Magnetic moments of Na2Co2Si2O7 (Ama2)

The starting structure is that of Na2Zn2Si2O7 (Ama2), with Zn replaced by Co.

VASP relaxed the atoms and the lattice in PBE+U, with PBE PAW potentials (O, Na_pv, Si, Co), a 520 eV cutoff, Gaussian smearing of 0.05 eV, U = 3.32 eV on Co d and 2×5×5 k-points along the computed cell's own vectors. r2SCAN was run once at that geometry, with no U, from the same starting spins. The spins are collinear and spin–orbit coupling is left out, so no moment has an orbital part. An atom's moment is the part within a sphere round it, so the atoms' moments needn't add up to the cell's. In a test, such moments on V to Ni lay typically 0.2 to 0.4 μB from measured ordered moments. In a test, a search of spin orders like the one below ended with antiparallel spins for three in four known antiferromagnets, and with parallel ones for seven in eight ferromagnets.

Computing times, on virtual CPUs of a shared Intel Xeon server
Method | k-points | Work | Runs | Total CPU time
PBE+U (VASP) | 2×5×5 | 1 cell of 26 atoms, relaxed | 7 | 4.2 h
r2SCAN (VASP) | 2×5×5 | 1 cell of 26 atoms, fixed geometry | 1 | 74 min
A total includes any relaxation, mostly from another method's geometry, and further runs for band edges, spin states, other properties or references, whose cells and meshes can differ.

The PBE+U formation energy is against the pure elements, each relaxed by the same method but with no U on Co. It includes the fitted corrections of Wang et al. (2021) that the Materials Project uses: −0.687 eV for each O and −1.638 eV for each Co. In a test on known compounds, such values lay typically 0.05 eV per atom from measured enthalpies, and over 0.18 in one case of ten. It doesn't show whether the crystal is stable against other compounds.

The crystal is orthorhombic (Ama2). Its 26-atom cell in JSON:
{"lattice_angstrom": [[13.8178, 0.0, 0.0], [0.0, 4.7232, 2.5779], [0.0, -4.7232, 2.5779]], "species": ["O", "O", "O", "O", "O", "O", "O", "O", "O", "O", "O", "O", "O", "O", "Na", "Na", "Na", "Na", "Si", "Si", "Si", "Si", "Co", "Co", "Co", "Co"], "fractional": [[0.3703, 0.7187, 0.6448], [0.6297, 0.6448, 0.7187], [0.1297, 0.7187, 0.6448], [0.8703, 0.6448, 0.7187], [0.4371, 0.455, 0.917], [0.5629, 0.917, 0.455], [0.0629, 0.455, 0.917], [0.9371, 0.917, 0.455], [0.3743, 0.1218, 0.3489], [0.6257, 0.3489, 0.1218], [0.1257, 0.1218, 0.3489], [0.8743, 0.3489, 0.1218], [0.75, 0.8077, 0.4375], [0.25, 0.4375, 0.8077], [0.25, 0.0556, 0.986], [0.75, 0.986, 0.0556], [0.5, 0.0052, 0.0052], [0.0, 0.0052, 0.0052], [0.3594, 0.4296, 0.6676], [0.6406, 0.6676, 0.4296], [0.1406, 0.4296, 0.6676], [0.8594, 0.6676, 0.4296], [0.4228, 0.7747, 0.3472], [0.5772, 0.3472, 0.7747], [0.0772, 0.7747, 0.3472], [0.9228, 0.3472, 0.7747]]}

Spin moments in μB, in the same order of atoms:
PBE+U: 0.04 −0.04 −0.04 0.04 0.00 0.00 0.00 0.00 0.04 −0.04 −0.04 0.04 0.00 0.00 0.00 0.00 0.00 0.00 0.01 −0.01 −0.01 0.01 2.69 −2.69 −2.69 2.69
r2SCAN: 0.06 −0.06 −0.06 0.06 0.00 0.00 0.00 0.00 0.06 −0.06 −0.06 0.06 0.00 0.00 0.00 0.00 0.00 0.00 0.01 −0.01 −0.01 0.01 2.64 −2.64 −2.64 2.64

Property | Method and value
Net spin moment of the 26-atom cell | PBE+U gives 0.00 μB, r2SCAN gives 0.00 μB
Formation energy | PBE+U gives −2.425 eV/atom
Volume | PBE+U gives 12.94 Å³ per atom

In PBE+U the state given has antiparallel spins that cancel, and a gap at the computed k-points. Its spins started with sizes of 4 μB on Co. The crystal was first relaxed from a start with parallel spins, and two other patterns of signs were then tried at that geometry. The lower lay 7 meV per atom of Co below the first state, so it was relaxed in its turn and is the one given. The first had parallel spins, with a net moment of 12.00 μB for this cell. So small a difference leaves the true order open. The relaxation kept the symmetry of the atoms and their starting spins. Any distortions of under 0.02 Å were then averaged out.